Relaxed structures: In7Al

One point defect at a time was put into In7Al: Al vacancy; In vacancy (next to 12 In); In vacancy (next to 2 Al and 10 In). The perfect cell has 32 atoms. Its lattice was held, and the atoms relaxed.

In7Al (Fm-3m), relaxed in r2SCAN:
{"group": "Fm-3m", "cell": {"a": 9.292}, "sites": [["Al", "4b", 0, 0, 0.5], ["In", "4a", 0, 0, 0], ["In", "24d", 0, 0.25, 0.25]]}

In7Al (Fm-3m), relaxed in PBEsol:
{"group": "Fm-3m", "cell": {"a": 9.218}, "sites": [["Al", "4b", 0, 0, 0.5], ["In", "4a", 0, 0, 0], ["In", "24d", 0, 0.25, 0.25]]}

In7Al (Fm-3m), relaxed in r2SCAN+SOC:
{"group": "Fm-3m", "cell": {"a": 9.286}, "sites": [["Al", "4b", 0, 0, 0.5], ["In", "4a", 0, 0, 0], ["In", "24d", 0, 0.25, 0.25]]}

A neutral Al vacancy in In7Al (Fm-3m), 32-atom cell, relaxed in r2SCAN:
{"group": "Pm-3m", "cell": {"a": 9.292}, "sites": [["Al", "3d", 0, 0, 0.5], ["In", "1a", 0, 0, 0], ["In", "3c", 0, 0.5, 0.5], ["In", "12i", 0, 0.2504, 0.2504], ["In", "12j", 0.2524, 0.2524, 0.5]]}

A neutral Al vacancy in In7Al (Fm-3m), 32-atom cell, relaxed in PBEsol:
{"group": "Pm-3m", "cell": {"a": 9.218}, "sites": [["Al", "3d", 0, 0, 0.5], ["In", "1a", 0, 0, 0], ["In", "3c", 0, 0.5, 0.5], ["In", "12i", 0, 0.2505, 0.2505], ["In", "12j", 0.2524, 0.2524, 0.5]]}

A neutral Al vacancy in In7Al (Fm-3m), 32-atom cell, relaxed in r2SCAN+SOC:
{"group": "Pm-3m", "cell": {"a": 9.286}, "sites": [["Al", "3d", 0, 0, 0.5], ["In", "1a", 0, 0, 0], ["In", "3c", 0, 0.5, 0.5], ["In", "12i", 0, 0.2505, 0.2505], ["In", "12j", 0.2527, 0.2527, 0.5]]}

A neutral In vacancy (next to 12 In) in In7Al (Fm-3m), 32-atom cell, relaxed in r2SCAN:
{"group": "Pm-3m", "cell": {"a": 9.292}, "sites": [["Al", "1b", 0.5, 0.5, 0.5], ["Al", "3d", 0, 0, 0.5], ["In", "3c", 0, 0.5, 0.5], ["In", "12i", 0, 0.2421, 0.2421], ["In", "12j", 0.2476, 0.2476, 0.5]]}

A neutral In vacancy (next to 12 In) in In7Al (Fm-3m), 32-atom cell, relaxed in PBEsol:
{"group": "Pm-3m", "cell": {"a": 9.218}, "sites": [["Al", "1b", 0.5, 0.5, 0.5], ["Al", "3d", 0, 0, 0.5], ["In", "3c", 0, 0.5, 0.5], ["In", "12i", 0, 0.2426, 0.2426], ["In", "12j", 0.2479, 0.2479, 0.5]]}

A neutral In vacancy (next to 12 In) in In7Al (Fm-3m), 32-atom cell, relaxed in r2SCAN+SOC:
{"group": "Pm-3m", "cell": {"a": 9.286}, "sites": [["Al", "1b", 0.5, 0.5, 0.5], ["Al", "3d", 0, 0, 0.5], ["In", "3c", 0, 0.5, 0.5], ["In", "12i", 0, 0.242, 0.242], ["In", "12j", 0.2476, 0.2476, 0.5]]}

A neutral In vacancy (next to 2 Al and 10 In) in In7Al (Fm-3m), 32-atom cell, relaxed in r2SCAN:
{"group": "Cmmm", "cell": {"a": 13.141, "b": 13.141, "c": 9.292}, "sites": [["Al", "4g", 0.2383, 0.5, 0], ["Al", "4j", 0, 0.2368, 0.5], ["In", "2b", 0, 0.5, 0], ["In", "2c", 0, 0.5, 0.5], ["In", "2d", 0, 0, 0.5], ["In", "4e", 0.25, 0.25, 0], ["In", "4f", 0.25, 0.25, 0.5], ["In", "4h", 0.2494, 0.5, 0.5], ["In", "4i", 0, 0.238, 0], ["In", "16r", 0.1226, 0.3699, 0.2527], ["In", "16r", 0.1245, 0.1171, 0.2353]]}

A neutral In vacancy (next to 2 Al and 10 In) in In7Al (Fm-3m), 32-atom cell, relaxed in PBEsol:
{"group": "Cmmm", "cell": {"a": 13.036, "b": 13.036, "c": 9.218}, "sites": [["Al", "4g", 0.2421, 0.5, 0], ["Al", "4j", 0, 0.2407, 0.5], ["In", "2b", 0, 0.5, 0], ["In", "2c", 0, 0.5, 0.5], ["In", "2d", 0, 0, 0.5], ["In", "4e", 0.25, 0.25, 0], ["In", "4f", 0.25, 0.25, 0.5], ["In", "4h", 0.2483, 0, 0.5], ["In", "4i", 0, 0.242, 0], ["In", "16r", 0.1234, 0.1182, 0.2359], ["In", "16r", 0.1238, 0.3715, 0.2526]]}

A neutral In vacancy (next to 2 Al and 10 In) in In7Al (Fm-3m), 32-atom cell, relaxed in r2SCAN+SOC:
{"group": "Cmmm", "cell": {"a": 13.132, "b": 13.132, "c": 9.286}, "sites": [["Al", "4g", 0.2376, 0.5, 0], ["Al", "4j", 0, 0.236, 0.5], ["In", "2b", 0, 0.5, 0], ["In", "2c", 0, 0.5, 0.5], ["In", "2d", 0, 0, 0.5], ["In", "4e", 0.25, 0.25, 0], ["In", "4f", 0.25, 0.25, 0.5], ["In", "4h", 0.2484, 0.5, 0.5], ["In", "4i", 0, 0.2365, 0], ["In", "16r", 0.1223, 0.3694, 0.2525], ["In", "16r", 0.1249, 0.1169, 0.2356]]}
